Relaxed structures: InCu3O2

Films of InCu3O2 with (100) faces were cut to different thicknesses. Each has the bulk's composition, and bare surfaces. Indices refer to the conventional cell of the ordered crystal (P2). The in-plane lattice was held at the bulk's, and all atoms relaxed.

InCu3O2 (P2), relaxed in PBEsol (VASP):
{"group": "P2", "cell": {"a": 4.651, "b": 4.185, "c": 9.545, "beta": 103.02}, "sites": [["Cu", "2e", 0.2081, 0.7239, 0.902], ["Cu", "2e", 0.2852, 0.2217, 0.1055], ["Cu", "2e", 0.2877, 0.7865, 0.3508], ["In", "2e", 0.2452, 0.2542, 0.6406], ["O", "1c", 0.5, 0.4553, 0], ["O", "1d", 0.5, 0.5586, 0.5], ["O", "2e", 0.052, 0.0068, 0.2038]]}

The (100) surface of InCu3O2 (P2), 4.5 Å film, relaxed in PBEsol (VASP):
12
Lattice="4.185 0 0 0 9.5448 0 0 0 17.0639" pbc="T T F"
O 0.034 1.923 6.979
In 0.963 5.879 7.392
Cu 1.071 0.654 7.662
Cu 3.138 3.124 7.695
Cu 3.197 7.449 8.149
O 1.944 4.247 8.532
O 2.174 9.02 8.532
Cu 3.197 1.046 8.915
Cu 3.138 5.371 9.369
Cu 1.071 7.841 9.402
In 0.963 2.616 9.672
O 0.034 6.572 10.085

The (100) surface of InCu3O2 (P2), 9.1 Å film, relaxed in PBEsol (VASP):
24
Lattice="4.185 0 0 0 9.5448 0 0 0 21.5952" pbc="T T F"
In 1.379 6.254 7.023
O 0.21 1.911 7.841
Cu 3.512 7.526 7.85
Cu 3.054 3.095 7.974
Cu 0.904 0.298 8.234
O 1.876 4.468 8.231
O 2.09 8.537 8.73
Cu 2.998 5.436 9.371
In 0.952 2.834 9.682
Cu 0.991 7.447 9.768
Cu 3.075 0.014 9.929
O 4.07 6.24 10.641
O 4.07 1.205 10.954
Cu 3.075 7.431 11.666
Cu 0.991 9.543 11.828
In 0.952 4.611 11.913
Cu 2.998 2.009 12.224
O 2.09 8.453 12.865
O 1.876 2.977 13.364
Cu 0.904 7.147 13.362
Cu 3.054 4.35 13.621
Cu 3.512 9.464 13.745
O 0.21 5.534 13.754
In 1.379 1.191 14.572

The (100) surface of InCu3O2 (P2), 13.6 Å film, relaxed in PBEsol (VASP):
36
Lattice="4.185 0 0 0 9.5448 0 0 0 26.1266" pbc="T T F"
In 1.292 6.225 7.035
O 0.168 1.861 7.855
Cu 3.01 3.045 7.943
Cu 3.447 7.512 7.866
Cu 0.835 0.235 8.23
O 1.851 4.442 8.155
O 2.003 8.462 8.747
Cu 2.954 5.365 9.343
In 0.878 2.837 9.69
Cu 0.91 7.371 9.782
Cu 3.11 9.292 9.986
O 4.007 6.147 10.631
O 0.126 0.807 10.894
Cu 2.93 7.085 11.79
In 1.222 4.733 11.981
Cu 1.036 9.196 11.99
Cu 3.522 1.947 12.092
O 2.623 3.198 13.063
O 1.923 7.97 13.063
Cu 3.522 4.448 14.034
In 1.222 1.662 14.146
Cu 1.036 6.744 14.136
Cu 2.93 8.855 14.336
O 0.126 5.588 15.233
O 4.007 0.248 15.495
Cu 3.11 6.648 16.14
Cu 0.91 8.57 16.344
In 0.878 3.558 16.437
Cu 2.954 1.031 16.783
O 2.003 7.478 17.379
Cu 0.835 6.16 17.896
O 1.851 1.954 17.972
Cu 3.01 3.35 18.184
O 0.168 4.535 18.272
Cu 3.447 8.428 18.261
In 1.292 0.17 19.091
